Crystal record: Nb2Rh5Pt5 (C2/m)

The starting structure is a calculated one from the Alexandria database (agm005662947).

Method
We optimised the atoms and lattice with plane-wave r2SCAN in our DFT code, keeping the symmetry. We then ran the hybrid HSE06 (our DFT code) on the result. For comparison we relaxed it with PBEsol (our DFT code).

Computing times, on virtual CPUs of a shared AMD EPYC server
Method | k-points | One run
r2SCAN (our DFT code) | 8×8×4 | 1.7 min on 2 CPUs
r2SCAN (VASP) | 8×8×4 | not given
PBEsol (our DFT code) | 8×8×4 | 78 s on 2 CPUs
HSE06 (our DFT code) | 8×8×4 | 73 s on 12 CPUs
HISS (our DFT code) | 8×8×4 | 67 s on 12 CPUs
One run is the wall time to compute the 12-atom cell from scratch, at fixed geometry with those k-points, plus any analysis of its bands, orbitals and charges, which differs between methods.

HSE06 tends to make a metal's bands too wide and its moments too large, so a GGA is often nearer to measurement. The density of states is a broadened average over interpolated bands, and can be 20% or more from the value at the Fermi level itself.

Structure
The crystal is monoclinic (C2/m). Its primitive cell in extended XYZ format, in Å:
12
Lattice="5.826 -1.9445 0.0047 5.826 1.9445 0.0047 -3.8034 0 7.8802" pbc="T T T"
Nb -1.846 0 5.918
Nb 9.694 0 1.971
Rh 0 0 0
Rh 0.048 0 3.944
Rh 7.8 0 3.946
Rh 2.04 0 2.023
Rh 5.808 0 5.866
Pt 3.924 0 3.945
Pt 0.101 0 7.863
Pt 7.748 0 0.027
Pt 2.03 0 5.9
Pt 5.819 0 1.99

Stability
At 0 K, PBEsol finds no imaginary vibration at the zone centre.

Properties
Formation energy (eV/atom): r2SCAN gives −0.484, PBEsol gives −0.455
Volume per atom (Å³): r2SCAN gives 14.88, PBEsol gives 14.63
Bulk modulus (GPa): PBEsol gives 282
Density of states within 0.4 eV of E_F (states/eV per atom): r2SCAN gives 0.82, HSE06 gives 0.60, PBEsol gives 0.86
Shear modulus (GPa): PBEsol gives 138
Debye temperature from elasticity (K): PBEsol gives 401

It has no band gap in r2SCAN, and the states at the Fermi level are mainly Rh d and Pt d. It has none in HSE06 or HISS either.